Orthorhombic GeSiO3 from first principles

GeSiO3 was modelled from GeTiO3 (Amm2; itself made from PbZrO3 by substitution) by replacing Ti by Si.

How was it computed?
We optimised the atoms and lattice with plane-wave PBE in VASP, keeping the symmetry. For comparison we relaxed it with the machine-learned potential MACE-MPA-0 and r2SCAN (VASP).

Computing times, on virtual CPUs of a shared server
Method | k-points | One run
PBE (VASP) | 7×6×6 | 40 s on 1 CPU
r2SCAN (VASP) | 7×6×6 | 2 min on 1 CPU
MACE-MPA-0 | n/a | under 1 s on 1 CPU
One run is the wall time to compute the 5-atom cell from scratch, at fixed geometry with those k-points, plus any analysis of its bands, orbitals and charges, which differs between methods.

The cell's proportions changed by 45% as it relaxed. A machine-learned potential finds that this structure, once disturbed, distorts and gains at least 127 meV per atom.

Where are the atoms?
The crystal is orthorhombic, Amm2 (No. 38), with a = 3.009 Å, b = 5.839 Å, c = 6.932 Å. Its sites are O 4e (1/2, 0.238, 0.332), 2a (0, 0, 0.579); Si 2b (1/2, 0, 0.455); Ge 2a (0, 0, 0.909). Si has 4 O at 1.63 to 1.73 Å; Ge has 5 O at 2.21 to 2.29 Å.

What does the calculation predict?
Property | PBE | MACE-MPA-0 | r2SCAN
Band gap (eV) | 2.78 | n/a | 3.19
Formation energy (eV/atom) | −1.866 | −2.026 | −2.018
Volume per atom (Å³) | 12.18 | 12.64 | 11.49
Harmonic-mean electron mass (m_e) | 0.571 | n/a | n/a
Long-wavelength refractive index | 2.14 | n/a | n/a
Highest TO phonon at Γ (cm⁻¹) | 891 | 870 | n/a

In PBE the gap is indirect; the valence edge is mainly O p and Ge s. Local-orbital PBE+U in the program SIESTA has no result, as it relaxes the crystal to another structure.

What is known of its stability?
At 0 K, PBE finds it unstable, with imaginary vibration at the zone centre (down to 61i cm⁻¹).